Computed properties of Hf6TeS (I222)

This crystal was modelled from Zr3Te (I-4) by replacing Zr by Hf, then replacing 50% of the Te by S in an ordered pattern.

Method
Structure relaxed by r2SCAN in our DFT code. Relaxed separately: the hybrid HSE06 (our DFT code) and PBEsol (our DFT code).

Computing times, on virtual CPUs of a shared AMD EPYC server
Method | k-points | One run
r2SCAN (our DFT code) | 6×6×6 | 3.1 min on 4 CPUs
r2SCAN (VASP) | 6×6×6 | not given
PBEsol (our DFT code) | 6×6×6 | 3.4 min on 2 CPUs
LAK (VASP) | 6×6×6 | not given
HSE06 (our DFT code) | 6×6×6 | 3.8 min on 16 CPUs
One run is the wall time to compute the 16-atom cell from scratch, at fixed geometry with those k-points, plus any analysis of its bands, orbitals and charges, which differs between methods.

The formation energy's elemental references include the S8 molecule. HSE06 tends to make a metal's bands too wide and its moments too large, so a GGA is often nearer to measurement. The density of states is a broadened average over interpolated bands, and can be 20% or more from the value at the Fermi level itself.

Properties
Method | Formation energy (eV/atom) | Volume per atom (Å³) | Density of states within 0.4 eV of E_F (states/eV per atom)
r2SCAN | −0.553 | 20.47 | 0.67
HSE06 | −0.559 | 20.57 | 0.52
PBEsol | −0.566 | 19.93 | 0.74

It has no band gap in r2SCAN, and the states at the Fermi level are mainly Hf d. It has none in HSE06 either.

Stability
At 0 K, the machine-learned potential SevenNet-l3i5 finds it unstable, with imaginary vibration at the zone centre (down to 37i cm⁻¹). Its r2SCAN energy of mixing from Hf3Te and Hf3S in the I-4 structure is +25 meV/atom.

Structure
The crystal is orthorhombic (I222). Its primitive cell in POSCAR format:
Hf6TeS
1.0
-5.797 5.2894 2.6705
5.797 -5.2894 2.6705
5.7971 5.2894 -2.6705
Hf Te S
12 2 2
Direct
0.75 0.8859 0.1359
0.3889 0.25 0.1389
0.75 0.6141 0.8641
0.1111 0.25 0.8611
0.0722 0.5539 0.6914
0.6375 0.9461 0.5183
0.8625 0.3808 0.3086
0.4278 0.1192 0.4817
0.703 0.176 0.9027
0.2267 0.324 0.527
0.2733 0.8003 0.0973
0.797 0.6997 0.473
0.25 0.4688 0.2188
0.25 0.0312 0.7812
0.9537 0.75 0.2037
0.5463 0.75 0.7963